Relaxed structures: MnFeGe

In MnFeGe, every Mn atom was replaced by Ti, Hf or Re. Each began in the structure of MnFeGe, and the atoms and the lattice relaxed within its symmetry.

MnFeGe (P63/mmc), spin-polarized, unstable to distortion according to a learned potential, relaxed in r2SCAN (VASP):
{"group": "P6_3/mmc", "cell": {"a": 4.182, "c": 5.275}, "sites": [["Fe", "2c", "1/3", "2/3", 0.25], ["Ge", "2d", "1/3", "2/3", 0.75], ["Mn", "2a", 0, 0, 0]]}

HfFeGe (P63/mmc), spin-polarized, unstable to distortion according to a learned potential, relaxed in PBEsol (VASP):
{"group": "P6_3/mmc", "cell": {"a": 4.128, "c": 6.012}, "sites": [["Fe", "2c", "1/3", "2/3", 0.25], ["Ge", "2d", "1/3", "2/3", 0.75], ["Hf", "2a", 0, 0, 0]]}

ReFeGe (P63/mmc), spin-polarized, unstable to distortion according to a learned potential, relaxed in PBEsol (VASP):
{"group": "P6_3/mmc", "cell": {"a": 4.172, "c": 5.145}, "sites": [["Fe", "2c", "1/3", "2/3", 0.25], ["Ge", "2d", "1/3", "2/3", 0.75], ["Re", "2a", 0, 0, 0]]}

ReFeGe (P63/mmc), held on the lattice of MnFeGe, spin-polarized, relaxed in r2SCAN (VASP):
{"group": "P6_3/mmc", "cell": {"a": 4.183, "c": 5.275}, "sites": [["Fe", "2c", "1/3", "2/3", 0.25], ["Ge", "2d", "1/3", "2/3", 0.75], ["Re", "2a", 0, 0, 0]]}

ReFeGe (P63/mmc), held on the lattice of MnFeGe, spin-polarized, relaxed in PBEsol (VASP):
{"group": "P6_3/mmc", "cell": {"a": 4.044, "c": 4.953}, "sites": [["Fe", "2c", "1/3", "2/3", 0.25], ["Ge", "2d", "1/3", "2/3", 0.75], ["Re", "2a", 0, 0, 0]]}
